Trigonal TaSn3Te8 from first principles

TaSn3Te8 was modelled from TaSn3S8 (P-3m1; itself made from SnS2 by substitution) by replacing S by Te.

We optimised the atoms and lattice with plane-wave r2SCAN+D3(BJ) in VASP, keeping the symmetry. We then ran the hybrid HSE06+D3(BJ) (VASP) and OFR2 (VASP) on the result. For comparison we relaxed it with rev-vdW-DF2 (Quantum ESPRESSO).

Computing times, on virtual CPUs of a shared Intel Xeon server
Method | k-points | One run
r2SCAN+D3(BJ) (VASP) | 9×9×1 | not given
r2SCAN+D3(BJ) (GPAW) | 9×9×1 | 10 min on 8 CPUs
rev-vdW-DF2 (Quantum ESPRESSO) | 9×9×1 | not given
OFR2 (VASP) | 9×9×1 | not given
r2SCAN+rVV10 (VASP) | 9×9×1 | not given
HSE06+D3(BJ) (VASP) | 8×8×1 | not given
HSE03 (VASP) | 8×8×1 | not given
One run is the wall time to compute the 12-atom cell from scratch, at fixed geometry with those k-points, plus any analysis of its bands, orbitals and charges, which differs between methods. HSE06+D3(BJ) (VASP) takes its exact exchange from every second k-point along each axis. HSE03 (VASP) takes its exact exchange from every second k-point along each axis.

A machine-learned potential finds that this structure, once disturbed, distorts and gains at least 7 meV per atom. HSE06+D3(BJ) tends to make a metal's bands too wide and its moments too large, so a GGA is often nearer to measurement. OFR2 is an orbital-free form of r2SCAN, made for metals, which takes the density's Laplacian in place of the kinetic energy density. The density of states is a broadened average over interpolated bands, and can be 20% or more from the value at the Fermi level itself.

The crystal is trigonal (P-3m1). Its primitive cell in extended XYZ format, in Å:
12
Lattice="-2.0084 -3.4786 0 4.0167 0 0 0 0 26.9544" pbc="T T T"
Te 2.008 -1.16 1.662
Te 0 -2.319 4.854
Te 2.008 -1.16 8.42
Te 0 -2.319 11.687
Te 2.008 -1.16 15.268
Te 0 -2.319 18.535
Te 2.008 -1.16 22.1
Te 0 -2.319 25.293
Sn 0 0 6.639
Sn 0 0 13.477
Sn 0 0 20.315
Ta 0 0 0

Property | r2SCAN+D3(BJ) | HSE06+D3(BJ) | rev-vdW-DF2 | OFR2
Formation energy (eV/atom) | −0.164 | n/a | −0.110 | n/a
Volume per atom (Å³) | 31.39 | n/a | 30.23 | n/a
Density of states within 0.4 eV of E_F (states/eV per atom) | 0.45 | 0.33 | 0.63 | 0.51

It has no band gap in r2SCAN+D3(BJ), and the states at the Fermi level are mainly Te p and Ta d. It has none in HSE06+D3(BJ) or HSE03 either.